Relaxed structures: WMo3S8

One point defect at a time was put into WMo3S8: Mo vacancy (site 1 of 2); Li interstitial. The perfect cell has 48 atoms. Its lattice was held, and the atoms relaxed.

A neutral Mo vacancy (site 1 of 2) in WMo3S8 (P-6m2), 48-atom cell, spin-polarized, relaxed in PBE+D3(BJ) (VASP):
{"group": "P3m1", "cell": {"a": 6.3, "c": 24.187}, "sites": [["Mo", "1a", 0, 0, 0.2502], ["Mo", "1b", "1/3", "2/3", 0.5003], ["Mo", "3d", 0, 0.5, 0.2502], ["Mo", "3d", 0.3334, 0.1667, 0.5004], ["Mo", "3d", 0.5026, 0.0052, 0.7496], ["S", "1a", 0, 0, 0.0649], ["S", "1a", 0, 0, 0.4357], ["S", "1a", 0, 0, 0.5651], ["S", "1a", 0, 0, 0.9346], ["S", "1b", "1/3", "2/3", 0.1855], ["S", "1b", "1/3", "2/3", 0.3149], ["S", "1b", "1/3", "2/3", 0.6856], ["S", "1b", "1/3", "2/3", 0.8137], ["S", "3d", 0.3333, 0.1667, 0.6861], ["S", "3d", "1/3", "1/6", 0.1855], ["S", "3d", 0.3333, 0.1667, 0.3149], ["S", "3d", 0.3337, 0.1668, 0.8133], ["S", "3d", 0.5, 0, 0.9345], ["S", "3d", 0.5, 0, 0.4357], ["S", "3d", 0.5, 0.0001, 0.0649], ["S", "3d", 0.5, 0.0001, 0.5651], ["W", "1b", "1/3", "2/3", 0.9998], ["W", "3d", 0.3333, 0.1667, 0.9998]]}

A neutral Li interstitial in WMo3S8 (P-6m2), 48-atom cell, relaxed in PBE+D3(BJ) (VASP):
{"group": "P3m1", "cell": {"a": 6.3, "c": 24.187}, "sites": [["Li", "1c", "2/3", "1/3", 0.1251], ["Mo", "1b", "1/3", "2/3", 0.747], ["Mo", "1c", "2/3", "1/3", 0.2537], ["Mo", "1c", "2/3", "1/3", 0.5003], ["Mo", "3d", 0.1648, 0.3297, 0.2537], ["Mo", "3d", 0.1666, 0.3333, 0.5002], ["Mo", "3d", 0.3334, 0.1667, 0.747], ["S", "1a", 0, 0, 0.1878], ["S", "1a", 0, 0, 0.3191], ["S", "1b", "1/3", "2/3", 0.0601], ["S", "1b", "1/3", "2/3", 0.4357], ["S", "1b", "1/3", "2/3", 0.565], ["S", "1b", "1/3", "2/3", 0.9283], ["S", "1c", "2/3", "1/3", 0.6823], ["S", "1c", "2/3", "1/3", 0.8117], ["S", "3d", 0.004, 0.502, 0.189], ["S", "3d", 0.1667, 0.3333, 0.8117], ["S", "3d", 0.1667, 0.3333, 0.6823], ["S", "3d", 0.3295, 0.1648, 0.0592], ["S", "3d", 0.3333, 0.1666, 0.565], ["S", "3d", 0.3334, 0.1667, 0.9288], ["S", "3d", 0.3334, 0.1667, 0.4357], ["S", "3d", 0.5001, 0.0002, 0.3183], ["W", "1c", "2/3", "1/3", 0.994], ["W", "3d", 0.1679, 0.3359, 0.9941]]}
